Tetragonal Ag2CuPdIn8 from first principles

Ag2CuPdIn8 was built from AgCuIn4 (I422; itself made from AgIn2 by substitution) by replacing 50% of the Cu by Pd in an ordered pattern.

Structure relaxed by PBEsol in a DFT program. Relaxed separately: the machine-learned potential PET-MAD-S 1.6 and r2SCAN.

Computing times, on virtual CPUs of a shared Intel Xeon (Granite Rapids) server
Method | k-points | One run
PBEsol | 6×4×4 | 2.4 min on 1 CPU
r2SCAN | 6×4×4 | 90 s on 1 CPU
PET-MAD-S 1.6 | n/a | under 1 s on 1 CPU
One run is the wall time to compute the 12-atom cell from scratch, at fixed geometry with those k-points, plus any analysis of its bands, orbitals and charges, which differs between methods.

The density of states is a broadened average over interpolated bands, and can be 20% or more from the value at the Fermi level itself. PBEsol: This metal's shear constants change too much with the k-mesh or smearing to give.

The crystal is tetragonal (P422). Its primitive cell in extended XYZ format, in Å:
12
Lattice="0 0 5.5066 -6.7004 0 0 0 -6.7004 0" pbc="T T T"
Pd 0 0 2.753
Cu -3.35 -3.35 0
Ag 0 0 0
Ag -3.35 -3.35 2.753
In -2.287 -1.073 1.373
In -5.628 -4.413 4.134
In -5.628 -2.287 1.373
In -2.287 -5.628 4.134
In -1.073 -4.413 1.373
In -4.413 -1.073 4.134
In -4.413 -5.628 1.373
In -1.073 -2.287 4.134

At 0 K, PBEsol finds no imaginary vibration at the zone centre.

Method | Formation energy (eV/atom) | Volume per atom (Å³) | Bulk modulus (GPa) | Density of states within 0.4 eV of E_F (states/eV per atom)
PBEsol | −0.131 | 20.60 | 76 | 0.34
PET-MAD-S 1.6 | −0.114 | 21.16 | 62 | n/a
r2SCAN | −0.128 | 21.13 | 70 | 0.33

It has no band gap in PBEsol. With 7×6×6 k-points in place of 6×4×4, PBEsol gives a density of states within 0.4 eV of E_F of 0.38 states/eV per atom.